Relaxed structures: In3Al2P2Sb3

Biaxial strain was applied to In3Al2P2Sb3 in the (0001) plane. Positive strain is tensile. Indices refer to the conventional cell of the ordered crystal (R3m). The atoms and the rest of the lattice relaxed, so that the only stress is the imposed one.

In3Al2P2Sb3 (R3m), relaxed in GAM (VASP):
{"group": "R3m", "cell": {"a": 4.412, "c": 54.087}, "sites": [["Al", "3a", 0, 0, 0.0018], ["Al", "3a", 0, 0, 0.1932], ["In", "3a", 0, 0, 0.4058], ["In", "3a", 0, 0, 0.597], ["In", "3a", 0, 0, 0.8014], ["P", "3a", 0, 0, 0.1496], ["P", "3a", 0, 0, 0.7537], ["Sb", "3a", 0, 0, 0.3519], ["Sb", "3a", 0, 0, 0.5437], ["Sb", "3a", 0, 0, 0.9519]]}

In3Al2P2Sb3 (R3m), relaxed in PBEsol0 (our DFT code):
{"group": "R3m", "cell": {"a": 4.297, "c": 52.6}, "sites": [["Al", "3a", 0, 0, 0.806], ["Al", "3a", 0, 0, 0.9983], ["In", "3a", 0, 0, 0.1986], ["In", "3a", 0, 0, 0.4028], ["In", "3a", 0, 0, 0.5948], ["P", "3a", 0, 0, 0.2468], ["P", "3a", 0, 0, 0.8507], ["Sb", "3a", 0, 0, 0.0484], ["Sb", "3a", 0, 0, 0.4556], ["Sb", "3a", 0, 0, 0.648]]}

In3Al2P2Sb3 (R3m), relaxed in LDA (CP2K):
{"group": "R3m", "cell": {"a": 4.292, "c": 52.477}, "sites": [["Al", "3a", 0, 0, 0.806], ["Al", "3a", 0, 0, 0.9981], ["In", "3a", 0, 0, 0.1986], ["In", "3a", 0, 0, 0.403], ["In", "3a", 0, 0, 0.5946], ["P", "3a", 0, 0, 0.2469], ["P", "3a", 0, 0, 0.8506], ["Sb", "3a", 0, 0, 0.0482], ["Sb", "3a", 0, 0, 0.4558], ["Sb", "3a", 0, 0, 0.6481]]}

In3Al2P2Sb3 (R3m), -3% biaxial strain in the (0001) plane, relaxed in r2SCAN (our DFT code):
{"group": "R3m", "cell": {"a": 4.214, "c": 54.052}, "sites": [["Al", "3a", 0, 0, 0.0013], ["Al", "3a", 0, 0, 0.1935], ["In", "3a", 0, 0, 0.4047], ["In", "3a", 0, 0, 0.5965], ["In", "3a", 0, 0, 0.801], ["P", "3a", 0, 0, 0.1498], ["P", "3a", 0, 0, 0.7537], ["Sb", "3a", 0, 0, 0.3524], ["Sb", "3a", 0, 0, 0.5447], ["Sb", "3a", 0, 0, 0.9523]]}

In3Al2P2Sb3 (R3m), -3% biaxial strain in the (0001) plane, relaxed in PBEsol (our DFT code):
{"group": "R3m", "cell": {"a": 4.196, "c": 53.915}, "sites": [["Al", "3a", 0, 0, 0.0014], ["Al", "3a", 0, 0, 0.1934], ["In", "3a", 0, 0, 0.4049], ["In", "3a", 0, 0, 0.5963], ["In", "3a", 0, 0, 0.8009], ["P", "3a", 0, 0, 0.1496], ["P", "3a", 0, 0, 0.7537], ["Sb", "3a", 0, 0, 0.3527], ["Sb", "3a", 0, 0, 0.5447], ["Sb", "3a", 0, 0, 0.9524]]}

In3Al2P2Sb3 (R3m), -3% biaxial strain in the (0001) plane, relaxed in GAM (VASP):
{"group": "R3m", "cell": {"a": 4.279, "c": 54.855}, "sites": [["Al", "3a", 0, 0, 0.0016], ["Al", "3a", 0, 0, 0.1926], ["In", "3a", 0, 0, 0.4056], ["In", "3a", 0, 0, 0.5964], ["In", "3a", 0, 0, 0.801], ["P", "3a", 0, 0, 0.1496], ["P", "3a", 0, 0, 0.7541], ["Sb", "3a", 0, 0, 0.3526], ["Sb", "3a", 0, 0, 0.544], ["Sb", "3a", 0, 0, 0.9525]]}

In3Al2P2Sb3 (R3m), -3% biaxial strain in the (0001) plane, relaxed in PBEsol0 (our DFT code):
{"group": "R3m", "cell": {"a": 4.168, "c": 53.547}, "sites": [["Al", "3a", 0, 0, 0.8065], ["Al", "3a", 0, 0, 0.9987], ["In", "3a", 0, 0, 0.1991], ["In", "3a", 0, 0, 0.4035], ["In", "3a", 0, 0, 0.5953], ["P", "3a", 0, 0, 0.2464], ["P", "3a", 0, 0, 0.8503], ["Sb", "3a", 0, 0, 0.0477], ["Sb", "3a", 0, 0, 0.4551], ["Sb", "3a", 0, 0, 0.6474]]}

In3Al2P2Sb3 (R3m), -1.5% biaxial strain in the (0001) plane, relaxed in r2SCAN (our DFT code):
{"group": "R3m", "cell": {"a": 4.28, "c": 53.583}, "sites": [["Al", "3a", 0, 0, 0.0015], ["Al", "3a", 0, 0, 0.1938], ["In", "3a", 0, 0, 0.405], ["In", "3a", 0, 0, 0.5968], ["In", "3a", 0, 0, 0.8012], ["P", "3a", 0, 0, 0.1497], ["P", "3a", 0, 0, 0.7534], ["Sb", "3a", 0, 0, 0.3521], ["Sb", "3a", 0, 0, 0.5445], ["Sb", "3a", 0, 0, 0.952]]}

In3Al2P2Sb3 (R3m), -1.5% biaxial strain in the (0001) plane, relaxed in PBEsol (our DFT code):
{"group": "R3m", "cell": {"a": 4.261, "c": 53.407}, "sites": [["Al", "3a", 0, 0, 0.8064], ["Al", "3a", 0, 0, 0.9984], ["In", "3a", 0, 0, 0.1988], ["In", "3a", 0, 0, 0.4033], ["In", "3a", 0, 0, 0.5948], ["P", "3a", 0, 0, 0.2466], ["P", "3a", 0, 0, 0.8506], ["Sb", "3a", 0, 0, 0.0479], ["Sb", "3a", 0, 0, 0.4556], ["Sb", "3a", 0, 0, 0.6476]]}

In3Al2P2Sb3 (R3m), -1.5% biaxial strain in the (0001) plane, relaxed in GAM (VASP):
{"group": "R3m", "cell": {"a": 4.346, "c": 54.457}, "sites": [["Al", "3a", 0, 0, 0.0017], ["Al", "3a", 0, 0, 0.193], ["In", "3a", 0, 0, 0.4057], ["In", "3a", 0, 0, 0.5968], ["In", "3a", 0, 0, 0.8012], ["P", "3a", 0, 0, 0.1496], ["P", "3a", 0, 0, 0.7539], ["Sb", "3a", 0, 0, 0.3522], ["Sb", "3a", 0, 0, 0.5438], ["Sb", "3a", 0, 0, 0.9522]]}

In3Al2P2Sb3 (R3m), -1.5% biaxial strain in the (0001) plane, relaxed in PBEsol0 (our DFT code):
{"group": "R3m", "cell": {"a": 4.233, "c": 53.063}, "sites": [["Al", "3a", 0, 0, 0.8062], ["Al", "3a", 0, 0, 0.9985], ["In", "3a", 0, 0, 0.1988], ["In", "3a", 0, 0, 0.4032], ["In", "3a", 0, 0, 0.595], ["P", "3a", 0, 0, 0.2466], ["P", "3a", 0, 0, 0.8505], ["Sb", "3a", 0, 0, 0.048], ["Sb", "3a", 0, 0, 0.4553], ["Sb", "3a", 0, 0, 0.6477]]}

In3Al2P2Sb3 (R3m), +1.5% biaxial strain in the (0001) plane, relaxed in r2SCAN (our DFT code):
{"group": "R3m", "cell": {"a": 4.41, "c": 52.715}, "sites": [["Al", "3a", 0, 0, 0.8058], ["Al", "3a", 0, 0, 0.9981], ["In", "3a", 0, 0, 0.1983], ["In", "3a", 0, 0, 0.4025], ["In", "3a", 0, 0, 0.5946], ["P", "3a", 0, 0, 0.247], ["P", "3a", 0, 0, 0.8507], ["Sb", "3a", 0, 0, 0.0486], ["Sb", "3a", 0, 0, 0.456], ["Sb", "3a", 0, 0, 0.6485]]}

In3Al2P2Sb3 (R3m), +1.5% biaxial strain in the (0001) plane, relaxed in PBEsol (our DFT code):
{"group": "R3m", "cell": {"a": 4.391, "c": 52.455}, "sites": [["Al", "3a", 0, 0, 0.806], ["Al", "3a", 0, 0, 0.9979], ["In", "3a", 0, 0, 0.1984], ["In", "3a", 0, 0, 0.4027], ["In", "3a", 0, 0, 0.5942], ["P", "3a", 0, 0, 0.2471], ["P", "3a", 0, 0, 0.851], ["Sb", "3a", 0, 0, 0.0485], ["Sb", "3a", 0, 0, 0.4561], ["Sb", "3a", 0, 0, 0.6482]]}

In3Al2P2Sb3 (R3m), +1.5% biaxial strain in the (0001) plane, relaxed in GAM (VASP):
{"group": "R3m", "cell": {"a": 4.478, "c": 53.748}, "sites": [["Al", "3a", 0, 0, 0.8066], ["Al", "3a", 0, 0, 0.9981], ["In", "3a", 0, 0, 0.1985], ["In", "3a", 0, 0, 0.4027], ["In", "3a", 0, 0, 0.5941], ["P", "3a", 0, 0, 0.2465], ["P", "3a", 0, 0, 0.8505], ["Sb", "3a", 0, 0, 0.0483], ["Sb", "3a", 0, 0, 0.4564], ["Sb", "3a", 0, 0, 0.6484]]}

In3Al2P2Sb3 (R3m), +1.5% biaxial strain in the (0001) plane, relaxed in PBEsol0 (our DFT code):
{"group": "R3m", "cell": {"a": 4.361, "c": 52.157}, "sites": [["Al", "3a", 0, 0, 0.8057], ["Al", "3a", 0, 0, 0.9981], ["In", "3a", 0, 0, 0.1984], ["In", "3a", 0, 0, 0.4025], ["In", "3a", 0, 0, 0.5946], ["P", "3a", 0, 0, 0.247], ["P", "3a", 0, 0, 0.8509], ["Sb", "3a", 0, 0, 0.0487], ["Sb", "3a", 0, 0, 0.4558], ["Sb", "3a", 0, 0, 0.6483]]}

In3Al2P2Sb3 (R3m), +3% biaxial strain in the (0001) plane, relaxed in r2SCAN (our DFT code):
{"group": "R3m", "cell": {"a": 4.475, "c": 52.314}, "sites": [["Al", "3a", 0, 0, 0.8056], ["Al", "3a", 0, 0, 0.998], ["In", "3a", 0, 0, 0.1981], ["In", "3a", 0, 0, 0.4022], ["In", "3a", 0, 0, 0.5944], ["P", "3a", 0, 0, 0.2472], ["P", "3a", 0, 0, 0.8508], ["Sb", "3a", 0, 0, 0.0489], ["Sb", "3a", 0, 0, 0.4562], ["Sb", "3a", 0, 0, 0.6488]]}

In3Al2P2Sb3 (R3m), +3% biaxial strain in the (0001) plane, relaxed in PBEsol (our DFT code):
{"group": "R3m", "cell": {"a": 4.456, "c": 52.014}, "sites": [["Al", "3a", 0, 0, 0.0023], ["Al", "3a", 0, 0, 0.1942], ["In", "3a", 0, 0, 0.406], ["In", "3a", 0, 0, 0.5976], ["In", "3a", 0, 0, 0.8019], ["P", "3a", 0, 0, 0.1489], ["P", "3a", 0, 0, 0.7527], ["Sb", "3a", 0, 0, 0.3515], ["Sb", "3a", 0, 0, 0.5436], ["Sb", "3a", 0, 0, 0.9512]]}

In3Al2P2Sb3 (R3m), +3% biaxial strain in the (0001) plane, relaxed in GAM (VASP):
{"group": "R3m", "cell": {"a": 4.544, "c": 53.429}, "sites": [["Al", "3a", 0, 0, 0.002], ["Al", "3a", 0, 0, 0.1936], ["In", "3a", 0, 0, 0.406], ["In", "3a", 0, 0, 0.5976], ["In", "3a", 0, 0, 0.8017], ["P", "3a", 0, 0, 0.1495], ["P", "3a", 0, 0, 0.7534], ["Sb", "3a", 0, 0, 0.3514], ["Sb", "3a", 0, 0, 0.5434], ["Sb", "3a", 0, 0, 0.9514]]}

In3Al2P2Sb3 (R3m), +3% biaxial strain in the (0001) plane, relaxed in PBEsol0 (our DFT code):
{"group": "R3m", "cell": {"a": 4.426, "c": 51.74}, "sites": [["Al", "3a", 0, 0, 0.0021], ["Al", "3a", 0, 0, 0.1945], ["In", "3a", 0, 0, 0.4056], ["In", "3a", 0, 0, 0.5979], ["In", "3a", 0, 0, 0.8019], ["P", "3a", 0, 0, 0.149], ["P", "3a", 0, 0, 0.7528], ["Sb", "3a", 0, 0, 0.3514], ["Sb", "3a", 0, 0, 0.544], ["Sb", "3a", 0, 0, 0.951]]}

In3Al2P2Sb3 (R3m), +3% biaxial strain in the (0001) plane, relaxed in LDA (CP2K):
{"group": "R3m", "cell": {"a": 4.421, "c": 51.589}, "sites": [["Al", "3a", 0, 0, 0.8056], ["Al", "3a", 0, 0, 0.9977], ["In", "3a", 0, 0, 0.1982], ["In", "3a", 0, 0, 0.4023], ["In", "3a", 0, 0, 0.5941], ["P", "3a", 0, 0, 0.2474], ["P", "3a", 0, 0, 0.851], ["Sb", "3a", 0, 0, 0.0488], ["Sb", "3a", 0, 0, 0.4563], ["Sb", "3a", 0, 0, 0.6486]]}

In3Al2P2Sb3 (R3m), +3% biaxial strain in the (0001) plane, other dimensions held, relaxed in r2SCAN (our DFT code):
{"group": "R3m", "cell": {"a": 4.475, "c": 53.14}, "sites": [["Al", "3a", 0, 0, 0.8058], ["Al", "3a", 0, 0, 0.9982], ["In", "3a", 0, 0, 0.1983], ["In", "3a", 0, 0, 0.4024], ["In", "3a", 0, 0, 0.5946], ["P", "3a", 0, 0, 0.2469], ["P", "3a", 0, 0, 0.8506], ["Sb", "3a", 0, 0, 0.0487], ["Sb", "3a", 0, 0, 0.456], ["Sb", "3a", 0, 0, 0.6486]]}

In3Al2P2Sb3 (R3m), +3% biaxial strain in the (0001) plane, other dimensions held, relaxed in PBEsol (our DFT code):
{"group": "R3m", "cell": {"a": 4.456, "c": 52.921}, "sites": [["Al", "3a", 0, 0, 0.0021], ["Al", "3a", 0, 0, 0.1941], ["In", "3a", 0, 0, 0.4058], ["In", "3a", 0, 0, 0.5974], ["In", "3a", 0, 0, 0.8017], ["P", "3a", 0, 0, 0.1492], ["P", "3a", 0, 0, 0.753], ["Sb", "3a", 0, 0, 0.3516], ["Sb", "3a", 0, 0, 0.5439], ["Sb", "3a", 0, 0, 0.9513]]}

In3Al2P2Sb3 (R3m), +3% biaxial strain in the (0001) plane, other dimensions held, relaxed in GAM (VASP):
{"group": "R3m", "cell": {"a": 4.544, "c": 54.087}, "sites": [["Al", "3a", 0, 0, 0.0019], ["Al", "3a", 0, 0, 0.1935], ["In", "3a", 0, 0, 0.406], ["In", "3a", 0, 0, 0.5974], ["In", "3a", 0, 0, 0.8016], ["P", "3a", 0, 0, 0.1497], ["P", "3a", 0, 0, 0.7536], ["Sb", "3a", 0, 0, 0.3515], ["Sb", "3a", 0, 0, 0.5435], ["Sb", "3a", 0, 0, 0.9515]]}

In3Al2P2Sb3 (R3m), +3% biaxial strain in the (0001) plane, other dimensions held, relaxed in PBEsol0 (our DFT code):
{"group": "R3m", "cell": {"a": 4.426, "c": 52.606}, "sites": [["Al", "3a", 0, 0, 0.0018], ["Al", "3a", 0, 0, 0.1943], ["In", "3a", 0, 0, 0.4054], ["In", "3a", 0, 0, 0.5977], ["In", "3a", 0, 0, 0.8017], ["P", "3a", 0, 0, 0.1492], ["P", "3a", 0, 0, 0.753], ["Sb", "3a", 0, 0, 0.3515], ["Sb", "3a", 0, 0, 0.5442], ["Sb", "3a", 0, 0, 0.9512]]}
